Relaxed structures: SiTiN2

Films of SiTiN2 with (11-20) faces were cut to different thicknesses. Each has the bulk's composition, and bare surfaces. Indices refer to the conventional cell of the ordered crystal (R-3m). The in-plane lattice was held at the bulk's, and all atoms relaxed.

The (11-20) surface of SiTiN2 (R-3m), 4.2 Å film, relaxed in PBE (Quantum ESPRESSO):
12
Lattice="5.4272 -0.0005 0 -1.4228 4.5988 0 0 0 15.7794" pbc="T T F"
Ti 2.714 0 6.524
Si -0.711 2.299 6.517
N 0.897 1.098 6.572
N 3.107 3.5 6.572
Si 0 0 7.89
N 3.906 1.213 7.89
Ti 2.002 2.299 7.89
N 0.098 3.385 7.89
N 0.897 1.098 9.207
N 3.107 3.5 9.207
Ti 2.714 0 9.255
Si -0.711 2.299 9.263

The (11-20) surface of SiTiN2 (R-3m), 5.6 Å film, relaxed in PBE (Quantum ESPRESSO):
16
Lattice="5.4272 -0.0005 0 -1.4228 4.5988 0 0 0 17.1691" pbc="T T F"
Ti 2.714 0 6.527
Si -0.711 2.299 6.465
N 0.945 1.099 6.598
N 3.059 3.499 6.598
Si 0 0 7.692
N 3.946 1.204 7.8
N 0.059 3.394 7.8
Ti 2.002 2.299 7.864
Ti 2.714 0 9.305
N 0.77 1.095 9.369
N 3.234 3.504 9.369
Si -0.711 2.299 9.477
N 3.771 1.2 10.571
Ti 2.002 2.299 10.642
N 0.234 3.399 10.571
Si 0 0 10.704

The (11-20) surface of SiTiN2 (R-3m), 6.9 Å film, relaxed in PBE (Quantum ESPRESSO):
20
Lattice="5.4272 -0.0005 0 -1.4228 4.5988 0 0 0 18.5587" pbc="T T F"
Si -0.711 2.299 6.433
Ti 2.714 0 6.591
N 0.942 1.084 6.597
N 3.062 3.514 6.597
Si 0 0 7.769
N 3.935 1.222 7.846
Ti 2.002 2.299 7.807
N 0.07 3.377 7.846
Ti 2.714 0 9.279
N 0.733 1.077 9.279
Si -0.711 2.299 9.279
N 3.271 3.521 9.279
N 3.935 1.222 10.712
N 0.07 3.377 10.712
Si 0 0 10.79
Ti 2.002 2.299 10.752
Ti 2.714 0 11.968
N 0.942 1.084 11.962
N 3.062 3.514 11.962
Si -0.711 2.299 12.126

The (11-20) surface of SiTiN2 (R-3m), 8.3 Å film, relaxed in PBE (Quantum ESPRESSO):
24
Lattice="5.4272 -0.0005 0 -1.4228 4.5988 0 0 0 19.9484" pbc="T T F"
Si -0.711 2.299 6.442
Ti 2.714 0 6.563
N 0.95 1.092 6.595
N 3.055 3.506 6.595
Si 0 0 7.723
N 3.954 1.224 7.842
N 0.05 3.375 7.842
Ti 2.002 2.299 7.878
Ti 2.714 0 9.246
N 0.758 1.076 9.305
Si -0.711 2.299 9.302
N 3.247 3.522 9.305
Si 0 0 10.646
N 3.958 1.222 10.643
N 0.046 3.376 10.643
Ti 2.002 2.299 10.702
Ti 2.714 0 12.07
N 0.762 1.075 12.106
N 3.242 3.523 12.106
Si -0.711 2.299 12.225
N 3.766 1.207 13.354
Ti 2.002 2.299 13.385
N 0.238 3.391 13.354
Si 0 0 13.506
